Relaxed structures: LaTi2O6

In LaTi2O6, one La atom in 4 was replaced by Sr or Nd. All runs used one cell of 36 atoms, in which the atoms and the lattice relaxed.

LaTi2O6 (I-42m), relaxed in r2SCAN (VASP):
{"group": "I-42m", "cell": {"a": 5.445, "c": 7.758}, "sites": [["La", "2a", 0, 0, 0], ["O", "4c", 0, 0.5, 0], ["O", "8i", 0.2221, 0.2221, 0.7579], ["Ti", "4d", 0, 0.5, 0.25]]}

LaTi2O6 (I-42m), relaxed in PBEsol (VASP):
{"group": "I-42m", "cell": {"a": 5.414, "c": 7.735}, "sites": [["La", "2a", 0, 0, 0], ["O", "4c", 0, 0.5, 0], ["O", "8i", 0.2183, 0.2183, 0.7598], ["Ti", "4d", 0, 0.5, 0.25]]}

Sr substituting for La in LaTi2O6 (I-42m), 1 in 4, relaxed in r2SCAN (VASP):
{"group": "I-4m2", "cell": {"a": 7.73, "c": 15.463}, "sites": [["La", "2b", 0, 0, 0.5], ["La", "2c", 0, 0.5, 0.25], ["La", "2d", 0, 0.5, 0.75], ["O", "8g", 0.2432, 0.2432, 0.5], ["O", "8h", 0.2488, 0.2512, 0.25], ["O", "8i", 0, 0.2403, 0.3748], ["O", "8i", 0, 0.2495, 0.8732], ["O", "8i", 0, 0.2555, 0.6281], ["O", "8i", 0, 0.2624, 0.1276], ["Sr", "2a", 0, 0, 0], ["Ti", "16j", 0.2487, 0.2487, 0.1244]]}

Sr substituting for La in LaTi2O6 (I-42m), 1 in 4, relaxed in PBEsol (VASP):
{"group": "I-4m2", "cell": {"a": 7.691, "c": 15.408}, "sites": [["La", "2b", 0, 0, 0.5], ["La", "2c", 0, 0.5, 0.25], ["La", "2d", 0, 0.5, 0.75], ["O", "8g", 0.2429, 0.2429, 0.5], ["O", "8h", 0.2475, 0.2525, 0.25], ["O", "8i", 0, 0.2335, 0.3762], ["O", "8i", 0, 0.2444, 0.8738], ["O", "8i", 0, 0.2617, 0.6299], ["O", "8i", 0, 0.2682, 0.1284], ["Sr", "2a", 0, 0, 0], ["Ti", "16j", 0.2488, 0.2489, 0.1244]]}
